Relaxed structures: LaTi2Rh2

In LaTi2Rh2, one La atom in 5 was replaced by Ba, Ce or Lu. All runs used one cell of 25 atoms, in which the atoms and the lattice relaxed.

LaTi2Rh2 (I4/mmm), relaxed in r2SCAN:
{"group": "I4/mmm", "cell": {"a": 4.302, "c": 10.771}, "sites": [["La", "2a", 0, 0, 0], ["Rh", "4e", 0, 0, 0.3729], ["Ti", "4d", 0, 0.5, 0.25]]}

LaTi2Rh2 (I4/mmm), relaxed in PBEsol:
{"group": "I4/mmm", "cell": {"a": 4.271, "c": 10.606}, "sites": [["La", "2a", 0, 0, 0], ["Rh", "4e", 0, 0, 0.3737], ["Ti", "4d", 0, 0.5, 0.25]]}

LaTi2Rh2 (I4/mmm), relaxed in r2SCAN+rVV10:
{"group": "I4/mmm", "cell": {"a": 4.29, "c": 10.705}, "sites": [["La", "2a", 0, 0, 0], ["Rh", "4e", 0, 0, 0.3733], ["Ti", "4d", 0, 0.5, 0.25]]}

LaTi2Rh2 (I4/mmm), relaxed in HSE06:
{"group": "I4/mmm", "cell": {"a": 4.277, "c": 10.806}, "sites": [["La", "2a", 0, 0, 0], ["Rh", "4e", 0, 0, 0.3722], ["Ti", "4d", 0, 0.5, 0.25]]}

Ba substituting for La in LaTi2Rh2 (I4/mmm), 1 in 5, relaxed in r2SCAN:
{"group": "I4/m", "cell": {"a": 9.626, "c": 10.896}, "sites": [["Ba", "2a", 0, 0, 0], ["La", "8h", 0.0989, 0.6999, 0.5], ["Rh", "4e", 0, 0, 0.3731], ["Rh", "16i", 0.1015, 0.697, 0.1281], ["Ti", "4d", 0, 0.5, 0.25], ["Ti", "16i", 0.1009, 0.2013, 0.2517]]}

Ba substituting for La in LaTi2Rh2 (I4/mmm), 1 in 5, relaxed in PBEsol:
{"group": "I4/m", "cell": {"a": 9.564, "c": 10.692}, "sites": [["Ba", "2a", 0, 0, 0], ["La", "8h", 0.0987, 0.7004, 0.5], ["Rh", "4e", 0, 0, 0.3737], ["Rh", "16i", 0.1014, 0.697, 0.1269], ["Ti", "4d", 0, 0.5, 0.25], ["Ti", "16i", 0.1007, 0.2011, 0.251]]}

Ba substituting for La in LaTi2Rh2 (I4/mmm), 1 in 5, relaxed in r2SCAN+rVV10:
{"group": "I4/m", "cell": {"a": 9.598, "c": 10.824}, "sites": [["Ba", "2a", 0, 0, 0], ["La", "8h", 0.0988, 0.7, 0.5], ["Rh", "4e", 0, 0, 0.3735], ["Rh", "16i", 0.1014, 0.6971, 0.1276], ["Ti", "4d", 0, 0.5, 0.25], ["Ti", "16i", 0.1009, 0.2013, 0.2515]]}

Ba substituting for La in LaTi2Rh2 (I4/mmm), 1 in 5, relaxed in HSE06:
{"group": "I4/m", "cell": {"a": 9.556, "c": 10.98}, "sites": [["Ba", "2a", 0, 0, 0], ["La", "8h", 0.0985, 0.6989, 0.5], ["Rh", "4e", 0, 0, 0.3727], ["Rh", "16i", 0.1017, 0.6974, 0.129], ["Ti", "4d", 0, 0.5, 0.25], ["Ti", "16i", 0.1011, 0.2018, 0.2519]]}

Lu substituting for La in LaTi2Rh2 (I4/mmm), 1 in 5, relaxed in r2SCAN:
{"group": "I4/m", "cell": {"a": 9.573, "c": 10.723}, "sites": [["La", "8h", 0.104, 0.6995, 0.5], ["Lu", "2a", 0, 0, 0], ["Rh", "4e", 0, 0, 0.3741], ["Rh", "16i", 0.0988, 0.703, 0.1255], ["Ti", "4d", 0, 0.5, 0.25], ["Ti", "16i", 0.0986, 0.1987, 0.248]]}

Lu substituting for La in LaTi2Rh2 (I4/mmm), 1 in 5, relaxed in PBEsol:
{"group": "I4/m", "cell": {"a": 9.504, "c": 10.58}, "sites": [["La", "8h", 0.1034, 0.6994, 0.5], ["Lu", "2a", 0, 0, 0], ["Rh", "4e", 0, 0, 0.3748], ["Rh", "16i", 0.099, 0.7026, 0.1249], ["Ti", "4d", 0, 0.5, 0.25], ["Ti", "16i", 0.0988, 0.1989, 0.2483]]}

Lu substituting for La in LaTi2Rh2 (I4/mmm), 1 in 5, relaxed in r2SCAN+rVV10:
{"group": "I4/m", "cell": {"a": 9.547, "c": 10.663}, "sites": [["La", "8h", 0.1039, 0.6995, 0.5], ["Lu", "2a", 0, 0, 0], ["Rh", "4e", 0, 0, 0.3745], ["Rh", "16i", 0.0988, 0.7029, 0.1251], ["Ti", "4d", 0, 0.5, 0.25], ["Ti", "16i", 0.0986, 0.1988, 0.248]]}

Lu substituting for La in LaTi2Rh2 (I4/mmm), 1 in 5, relaxed in HSE06:
{"group": "I4/m", "cell": {"a": 9.525, "c": 10.763}, "sites": [["La", "8h", 0.1042, 0.6999, 0.5], ["Lu", "2a", 0, 0, 0], ["Rh", "4e", 0, 0, 0.3735], ["Rh", "16i", 0.0985, 0.703, 0.1262], ["Ti", "4d", 0, 0.5, 0.25], ["Ti", "16i", 0.0986, 0.1988, 0.2481]]}
